Relaxed structures: Sn3Ge2SiN8

Biaxial strain was applied to Sn3Ge2SiN8 in the (001) plane. Positive strain is tensile. Indices refer to the conventional cell of the ordered crystal (Pm). The atoms and the rest of the lattice relaxed, so that the only stress is the imposed one.

Sn3Ge2SiN8 (Pm), -2% biaxial strain in the (001) plane, relaxed in r2SCAN (VASP):
{"group": "Pm", "cell": {"a": 8.199, "b": 3.152, "c": 8.525, "beta": 118.73}, "sites": [["Ge", "1a", 0.8401, 0, 0.2404], ["Ge", "1b", 0.2353, 0.5, 0.419], ["N", "1a", 0.0536, 0, 0.7065], ["N", "1a", 0.3021, 0, 0.3451], ["N", "1a", 0.6718, 0, 0.3224], ["N", "1a", 0.6896, 0, 0.9992], ["N", "1b", 0.3126, 0.5, 0.9899], ["N", "1b", 0.3136, 0.5, 0.6617], ["N", "1b", 0.6807, 0.5, 0.6629], ["N", "1b", 0.9774, 0.5, 0.3087], ["Si", "1b", 0.1711, 0.5, 0.7587], ["Sn", "1a", 0.3942, 0, 0.1567], ["Sn", "1a", 0.7697, 0, 0.5882], ["Sn", "1b", 0.588, 0.5, 0.8409]]}

Sn3Ge2SiN8 (Pm), -2% biaxial strain in the (001) plane, relaxed in PBEsol (VASP):
{"group": "Pm", "cell": {"a": 8.197, "b": 3.15, "c": 8.511, "beta": 118.64}, "sites": [["Ge", "1a", 0.8432, 0, 0.2425], ["Ge", "1b", 0.2381, 0.5, 0.4193], ["N", "1a", 0.0509, 0, 0.7083], ["N", "1a", 0.3018, 0, 0.3431], ["N", "1a", 0.6731, 0, 0.3227], ["N", "1a", 0.6965, 0, 0.9999], ["N", "1b", 0.3128, 0.5, 0.6615], ["N", "1b", 0.3168, 0.5, 0.9895], ["N", "1b", 0.6685, 0.5, 0.6551], ["N", "1b", 0.9801, 0.5, 0.3121], ["Si", "1b", 0.1689, 0.5, 0.7581], ["Sn", "1a", 0.3964, 0, 0.1568], ["Sn", "1a", 0.7665, 0, 0.5883], ["Sn", "1b", 0.5865, 0.5, 0.8429]]}

Sn3Ge2SiN8 (Pm), -1% biaxial strain in the (001) plane, relaxed in r2SCAN (VASP):
{"group": "Pm", "cell": {"a": 8.283, "b": 3.184, "c": 8.481, "beta": 119.14}, "sites": [["Ge", "1a", 0.4032, 0, 0.2409], ["Ge", "1b", 0.183, 0.5, 0.4137], ["N", "1a", 0.0435, 0, 0.3417], ["N", "1a", 0.3173, 0, 0.9982], ["N", "1a", 0.6477, 0, 0.7048], ["N", "1a", 0.6525, 0, 0.3257], ["N", "1b", 0.331, 0.5, 0.305], ["N", "1b", 0.346, 0.5, 0.6592], ["N", "1b", 0.678, 0.5, 0.991], ["N", "1b", 0.9803, 0.5, 0.6706], ["Si", "1b", 0.5842, 0.5, 0.7576], ["Sn", "1a", 0.7613, 0, 0.1573], ["Sn", "1a", 0.8193, 0, 0.5945], ["Sn", "1b", 0.2528, 0.5, 0.8397]]}

Sn3Ge2SiN8 (Pm), -1% biaxial strain in the (001) plane, relaxed in PBEsol (VASP):
{"group": "Pm", "cell": {"a": 8.281, "b": 3.182, "c": 8.48, "beta": 119.18}, "sites": [["Ge", "1a", 0.4029, 0, 0.2433], ["Ge", "1b", 0.1801, 0.5, 0.4134], ["N", "1a", 0.041, 0, 0.3409], ["N", "1a", 0.3181, 0, 0.0001], ["N", "1a", 0.649, 0, 0.7038], ["N", "1a", 0.6522, 0, 0.3266], ["N", "1b", 0.3301, 0.5, 0.3065], ["N", "1b", 0.3456, 0.5, 0.6585], ["N", "1b", 0.6759, 0.5, 0.9898], ["N", "1b", 0.9836, 0.5, 0.6684], ["Si", "1b", 0.5844, 0.5, 0.7556], ["Sn", "1a", 0.7587, 0, 0.1564], ["Sn", "1a", 0.8223, 0, 0.5949], ["Sn", "1b", 0.2561, 0.5, 0.8417]]}

Sn3Ge2SiN8 (Pm), +1% biaxial strain in the (001) plane, relaxed in r2SCAN (VASP):
{"group": "Pm", "cell": {"a": 8.393, "b": 3.248, "c": 8.414, "beta": 119.63}, "sites": [["Ge", "1a", 0.1671, 0, 0.4087], ["Ge", "1b", 0.7793, 0.5, 0.1821], ["N", "1a", 0.3244, 0, 0.6564], ["N", "1a", 0.3329, 0, 0.3281], ["N", "1a", 0.7115, 0, 0.0449], ["N", "1a", 0.9365, 0, 0.6392], ["N", "1b", 0.0333, 0.5, 0.332], ["N", "1b", 0.2914, 0.5, 0.9774], ["N", "1b", 0.6848, 0.5, 0.6785], ["N", "1b", 0.6878, 0.5, 0.3422], ["Si", "1b", 0.8221, 0.5, 0.5779], ["Sn", "1a", 0.213, 0, 0.8207], ["Sn", "1a", 0.6013, 0, 0.7603], ["Sn", "1b", 0.4147, 0.5, 0.2516]]}

Sn3Ge2SiN8 (Pm), +1% biaxial strain in the (001) plane, relaxed in PBEsol (VASP):
{"group": "Pm", "cell": {"a": 8.372, "b": 3.246, "c": 8.407, "beta": 119.54}, "sites": [["Ge", "1a", 0.1655, 0, 0.4103], ["Ge", "1b", 0.7774, 0.5, 0.1779], ["N", "1a", 0.3239, 0, 0.6582], ["N", "1a", 0.3398, 0, 0.3386], ["N", "1a", 0.7088, 0, 0.0411], ["N", "1a", 0.9387, 0, 0.6353], ["N", "1b", 0.0322, 0.5, 0.3296], ["N", "1b", 0.2839, 0.5, 0.9804], ["N", "1b", 0.6874, 0.5, 0.3395], ["N", "1b", 0.6883, 0.5, 0.6788], ["Si", "1b", 0.8246, 0.5, 0.5755], ["Sn", "1a", 0.2139, 0, 0.8239], ["Sn", "1a", 0.6003, 0, 0.756], ["Sn", "1b", 0.4155, 0.5, 0.2549]]}

Sn3Ge2SiN8 (Pm), +2% biaxial strain in the (001) plane, relaxed in r2SCAN (VASP):
{"group": "Pm", "cell": {"a": 8.352, "b": 3.28, "c": 8.373, "beta": 118.64}, "sites": [["Ge", "1a", 0.1691, 0, 0.4109], ["Ge", "1b", 0.784, 0.5, 0.1819], ["N", "1a", 0.3231, 0, 0.6577], ["N", "1a", 0.3373, 0, 0.3303], ["N", "1a", 0.7164, 0, 0.0457], ["N", "1a", 0.9337, 0, 0.6366], ["N", "1b", 0.0365, 0.5, 0.3328], ["N", "1b", 0.2853, 0.5, 0.9764], ["N", "1b", 0.683, 0.5, 0.6787], ["N", "1b", 0.6886, 0.5, 0.341], ["Si", "1b", 0.8201, 0.5, 0.5757], ["Sn", "1a", 0.2075, 0, 0.8214], ["Sn", "1a", 0.6, 0, 0.7604], ["Sn", "1b", 0.4154, 0.5, 0.2505]]}

Sn3Ge2SiN8 (Pm), +2% biaxial strain in the (001) plane, relaxed in PBEsol (VASP):
{"group": "Pm", "cell": {"a": 8.33, "b": 3.278, "c": 8.366, "beta": 118.54}, "sites": [["Ge", "1a", 0.1675, 0, 0.4126], ["Ge", "1b", 0.7825, 0.5, 0.1782], ["N", "1a", 0.3228, 0, 0.6595], ["N", "1a", 0.3426, 0, 0.3389], ["N", "1a", 0.7148, 0, 0.0424], ["N", "1a", 0.9357, 0, 0.633], ["N", "1b", 0.0356, 0.5, 0.3313], ["N", "1b", 0.279, 0.5, 0.9792], ["N", "1b", 0.686, 0.5, 0.6787], ["N", "1b", 0.688, 0.5, 0.3384], ["Si", "1b", 0.8223, 0.5, 0.5733], ["Sn", "1a", 0.2081, 0, 0.8242], ["Sn", "1a", 0.5994, 0, 0.7569], ["Sn", "1b", 0.4157, 0.5, 0.2533]]}

Sn3Ge2SiN8 (Pm), +2% biaxial strain in the (001) plane, other dimensions held, relaxed in r2SCAN (VASP):
{"group": "Pm", "cell": {"a": 8.477, "b": 3.28, "c": 8.498, "beta": 119.64}, "sites": [["Ge", "1a", 0.1696, 0, 0.4084], ["Ge", "1b", 0.7817, 0.5, 0.1861], ["N", "1a", 0.3252, 0, 0.6553], ["N", "1a", 0.33, 0, 0.3219], ["N", "1a", 0.7139, 0, 0.0484], ["N", "1a", 0.9345, 0, 0.6408], ["N", "1b", 0.0352, 0.5, 0.3343], ["N", "1b", 0.2924, 0.5, 0.9736], ["N", "1b", 0.6836, 0.5, 0.6802], ["N", "1b", 0.6873, 0.5, 0.3437], ["Si", "1b", 0.8196, 0.5, 0.579], ["Sn", "1a", 0.2115, 0, 0.8174], ["Sn", "1a", 0.6025, 0, 0.7636], ["Sn", "1b", 0.4131, 0.5, 0.2473]]}

Sn3Ge2SiN8 (Pm), +2% biaxial strain in the (001) plane, other dimensions held, relaxed in PBEsol (VASP):
{"group": "Pm", "cell": {"a": 8.459, "b": 3.278, "c": 8.492, "beta": 119.56}, "sites": [["Ge", "1a", 0.1679, 0, 0.409], ["Ge", "1b", 0.7799, 0.5, 0.1833], ["N", "1a", 0.3246, 0, 0.6559], ["N", "1a", 0.3319, 0, 0.3259], ["N", "1a", 0.7125, 0, 0.0462], ["N", "1a", 0.936, 0, 0.6395], ["N", "1b", 0.0337, 0.5, 0.3336], ["N", "1b", 0.2923, 0.5, 0.9758], ["N", "1b", 0.6847, 0.5, 0.6797], ["N", "1b", 0.6871, 0.5, 0.3423], ["Si", "1b", 0.8215, 0.5, 0.578], ["Sn", "1a", 0.2128, 0, 0.8198], ["Sn", "1a", 0.6017, 0, 0.7614], ["Sn", "1b", 0.4136, 0.5, 0.2496]]}
